Relaxed structures: In3Sc2N5

A uniaxial stress strained In3Sc2N5 along [001]. Positive strain is tensile. Indices refer to the conventional cell of the ordered crystal (C2/m). On the cubic axes of the simpler crystal in which Sc and In aren't told apart, [001] is of the type <111>. The atoms and the rest of the lattice relaxed, so that the only stress is the imposed one.

In3Sc2N5 (C2/m), +1% uniaxial strain along [001], relaxed in r2SCAN (VASP):
{"group": "C2/m", "cell": {"a": 10.72, "b": 3.262, "c": 8.059, "beta": 119.33}, "sites": [["In", "2c", 0, 0, 0.5], ["In", "4i", 0.099, 0.5, 0.8982], ["N", "2a", 0, 0, 0], ["N", "4i", 0.1075, 0.5, 0.4017], ["N", "4i", 0.2011, 0, 0.7964], ["Sc", "4i", 0.2, 0, 0.3006]]}

In3Sc2N5 (C2/m), +1% uniaxial strain along [001], relaxed in PBEsol (VASP):
{"group": "C2/m", "cell": {"a": 10.651, "b": 3.249, "c": 8.023, "beta": 119.23}, "sites": [["In", "2c", 0, 0, 0.5], ["In", "4i", 0.0989, 0.5, 0.8978], ["N", "2a", 0, 0, 0], ["N", "4i", 0.1088, 0.5, 0.4021], ["N", "4i", 0.2013, 0, 0.7959], ["Sc", "4i", 0.2001, 0, 0.3009]]}

In3Sc2N5 (C2/m), +2% uniaxial strain along [001], relaxed in r2SCAN (VASP):
{"group": "C2/m", "cell": {"a": 10.729, "b": 3.257, "c": 8.139, "beta": 119.63}, "sites": [["In", "2c", 0, 0, 0.5], ["In", "4i", 0.099, 0.5, 0.8982], ["N", "2a", 0, 0, 0], ["N", "4i", 0.1076, 0.5, 0.4015], ["N", "4i", 0.2009, 0, 0.7962], ["Sc", "4i", 0.2001, 0, 0.3009]]}

In3Sc2N5 (C2/m), +2% uniaxial strain along [001], relaxed in PBEsol (VASP):
{"group": "C2/m", "cell": {"a": 10.658, "b": 3.244, "c": 8.102, "beta": 119.54}, "sites": [["In", "2c", 0, 0, 0.5], ["In", "4i", 0.0988, 0.5, 0.8978], ["N", "2a", 0, 0, 0], ["N", "4i", 0.1089, 0.5, 0.4019], ["N", "4i", 0.2011, 0, 0.7956], ["Sc", "4i", 0.2002, 0, 0.3013]]}

In3Sc2N5 (C2/m), +3% uniaxial strain along [001], relaxed in r2SCAN (VASP):
{"group": "C2/m", "cell": {"a": 10.739, "b": 3.252, "c": 8.219, "beta": 119.92}, "sites": [["In", "2c", 0, 0, 0.5], ["In", "4i", 0.0989, 0.5, 0.8981], ["N", "2a", 0, 0, 0], ["N", "4i", 0.1076, 0.5, 0.4013], ["N", "4i", 0.2007, 0, 0.7959], ["Sc", "4i", 0.2002, 0, 0.3013]]}

In3Sc2N5 (C2/m), +3% uniaxial strain along [001], relaxed in PBEsol (VASP):
{"group": "C2/m", "cell": {"a": 10.667, "b": 3.238, "c": 8.182, "beta": 119.83}, "sites": [["In", "2c", 0, 0, 0.5], ["In", "4i", 0.0987, 0.5, 0.8977], ["N", "2a", 0, 0, 0], ["N", "4i", 0.109, 0.5, 0.4017], ["N", "4i", 0.2008, 0, 0.7953], ["Sc", "4i", 0.2004, 0, 0.3017]]}

In3Sc2N5 (C2/m), +3% uniaxial strain along [001], other dimensions held, relaxed in r2SCAN (VASP):
{"group": "C2/m", "cell": {"a": 10.789, "b": 3.268, "c": 8.219, "beta": 119.74}, "sites": [["In", "2c", 0, 0, 0.5], ["In", "4i", 0.0989, 0.5, 0.8981], ["N", "2a", 0, 0, 0], ["N", "4i", 0.1077, 0.5, 0.4014], ["N", "4i", 0.2007, 0, 0.7959], ["Sc", "4i", 0.2002, 0, 0.3012]]}

In3Sc2N5 (C2/m), +3% uniaxial strain along [001], other dimensions held, relaxed in PBEsol (VASP):
{"group": "C2/m", "cell": {"a": 10.721, "b": 3.255, "c": 8.182, "beta": 119.65}, "sites": [["In", "2c", 0, 0, 0.5], ["In", "4i", 0.0987, 0.5, 0.8977], ["N", "2a", 0, 0, 0], ["N", "4i", 0.1091, 0.5, 0.4018], ["N", "4i", 0.2007, 0, 0.7952], ["Sc", "4i", 0.2003, 0, 0.3017]]}
